Relaxed structures: Sc7InN8

One point defect at a time was put into Sc7InN8: N vacancy (site 3 of 3); Sc vacancy (site 4 of 4); Li interstitial. The perfect cell has 32 atoms. Its lattice was held, and the atoms relaxed.

A neutral N vacancy (site 3 of 3) in Sc7InN8 (C2/m), 32-atom cell, relaxed in PBE:
31
Lattice="0 -6.4152 0 -5.5588 3.2076 0.0019 -1.8494 3.2076 -10.4765" pbc="T T T"
Sc -4.671 0 -10.46
N -3.772 -1.676 -9.206
N -3.772 1.676 -9.206
N -6.502 0 -9.143
In -2.559 0 -7.991
Sc -2.779 3.208 -7.857
Sc -5.492 -1.524 -7.766
Sc -5.492 1.524 -7.766
N -4.637 3.208 -6.571
N -1.817 -1.658 -6.508
N -4.654 0 -6.515
N -1.817 1.658 -6.508
Sc -0.928 -3.208 -5.211
Sc -3.677 -1.6 -5.236
Sc -3.677 1.6 -5.236
Sc -6.472 3.208 -5.238
N -2.735 0 -3.966
N -2.788 -3.208 -3.902
N -5.584 -1.649 -3.939
N -5.584 1.649 -3.939
Sc -1.871 -1.612 -2.643
In -4.647 0 -2.612
Sc -1.871 1.612 -2.643
Sc -4.637 3.208 -2.648
N -0.954 0 -1.295
N -0.98 -3.208 -1.233
N -3.728 -1.631 -1.248
N -3.728 1.631 -1.248
Sc -0.067 -4.87 -0.056
Sc -0.067 -1.545 -0.056
Sc -2.732 0 -0.062

A neutral Sc vacancy (site 4 of 4) in Sc7InN8 (C2/m), 32-atom cell, spin-polarized, relaxed in PBE:
31
Lattice="0 -6.4152 0 -5.5588 3.2076 0.0019 -1.8494 3.2076 -10.4765" pbc="T T T"
Sc -4.642 0.048 -10.398
Sc -7.358 1.616 -10.39
Sc -4.636 3.19 -10.416
N -3.614 1.661 -9.29
N -6.479 3.299 -9.314
N -3.723 -1.641 -9.176
N -6.541 -0.083 -9.234
In -2.777 0 -7.857
Sc -2.777 3.208 -7.857
Sc -5.556 4.811 -7.856
N -1.83 1.641 -6.538
N -4.571 3.29 -6.478
N -1.939 -1.661 -6.424
N -4.634 -0.092 -6.398
Sc -6.477 0.017 -5.296
Sc -3.754 1.591 -5.322
Sc -6.471 3.159 -5.314
Sc -3.713 -1.612 -5.203
N -5.579 1.647 -3.974
N -2.782 -3.214 -3.877
N -5.596 -1.663 -3.926
N -2.717 0.004 -3.947
Sc -1.852 -1.604 -2.619
In -4.631 0 -2.618
Sc -1.852 1.604 -2.619
Sc -4.631 3.208 -2.618
N -0.922 0.007 -1.36
N -0.987 -3.212 -1.29
N -3.684 -1.647 -1.262
N -3.667 1.663 -1.309
Sc -5.55 1.612 -0.032

A neutral Li interstitial in Sc7InN8 (C2/m), 32-atom cell, relaxed in PBE:
33
Lattice="0 -6.4152 0 -5.5588 3.2076 0.0019 -1.8494 3.2076 -10.4765" pbc="T T T"
Sc -1.918 -1.627 -10.469
Sc -1.918 1.627 -10.469
Sc -4.664 3.208 -10.472
N -3.777 -1.649 -9.211
N -6.549 0 -9.174
N -3.777 1.649 -9.211
N -6.491 3.208 -9.227
In -2.839 0 -7.889
Sc -5.612 1.605 -7.888
Sc -2.834 3.208 -7.944
Sc -5.612 4.81 -7.888
N -1.887 -1.641 -6.568
N -1.887 1.641 -6.568
N -4.673 3.208 -6.604
N -4.734 0 -6.5
Sc -1.107 -3.208 -5.358
Sc -3.692 -1.716 -5.36
Sc -3.692 1.716 -5.36
Sc -0.972 0 -5.243
Li -4.683 0 -4.479
N -2.838 -3.208 -3.982
N -5.613 -1.611 -3.984
N -2.82 0 -4.006
N -5.613 1.611 -3.984
Sc -1.908 -1.598 -2.66
Sc -1.908 1.598 -2.66
Sc -4.693 3.208 -2.66
In -4.698 0 -2.306
N -0.979 0 -1.357
N -1.061 -3.208 -1.261
N -3.728 -1.672 -1.279
N -3.728 1.672 -1.279
Sc -2.843 -3.208 -0.015
